Crystal record: Ge3SnS3Te (Amm2)

Ge3SnS3Te was modelled from Pb3SnS3Te (Amm2; itself made from PbS by substitution) by replacing Pb by Ge.

VASP relaxed the cell in r2SCAN, with PBE PAW potentials (S, Ge_d, Sn_d, Te), a 500 eV cutoff, Gaussian smearing of 0.1 eV. A copy was also relaxed with PBEsol (VASP) and the machine-learned potential PET-OMAD-S.

Computing times, on virtual CPUs of a shared Intel Xeon server
Method | k-points | One run
r2SCAN (VASP) | 8×5×5 | not given
r2SCAN (GPAW) | 8×5×5 | 2.5 min on 6 CPUs
PBEsol (VASP) | 8×5×5 | not given
SCAN (VASP) | 8×5×5 | not given
SCAN+rVV10 (VASP) | 8×5×5 | not given
HSE06 (VASP) | 8×6×6 | not given
PET-OMAD-S | n/a | under 1 s on 1 CPU
One run is the wall time to compute the 8-atom cell from scratch, at fixed geometry with those k-points, plus any analysis of its bands, orbitals and charges, which differs between methods. HSE06 (VASP) takes its exact exchange from every second k-point along each axis.

A machine-learned potential finds that this structure, once disturbed, distorts and gains at least 22 meV per atom. The formation energy's elemental references include the S8 molecule.

data_Ge3SnS3Te
_symmetry_space_group_name_H-M 'Amm2'
_symmetry_Int_Tables_number 38
_cell_length_a 3.857
_cell_length_b 11.459
_cell_length_c 8.708
_cell_angle_alpha 90
_cell_angle_beta 90
_cell_angle_gamma 90
loop_
_atom_site_label
_atom_site_fract_x
_atom_site_fract_y
_atom_site_fract_z
S1 0 0 0.7875
S2 0.5 0.2434 0.0285
Sn1 0.5 0 0.5113
Te1 0 0 0.256
Ge1 0 0.2487 0.21
Ge2 0.5 0 0.9681

Sn has 4 S at 2.94 to 3.08 and 2 Te at 2.94 Å.

Method | Formation energy (eV/atom) | Volume per atom (Å³)
r2SCAN | −0.140 | 24.05
PBEsol | −0.216 | 22.51
PET-OMAD-S | −0.228 | 22.60

It has no band gap in r2SCAN.

At 0 K, PET-OMAD-S finds it unstable, with imaginary vibration at the zone centre (down to 67i cm⁻¹).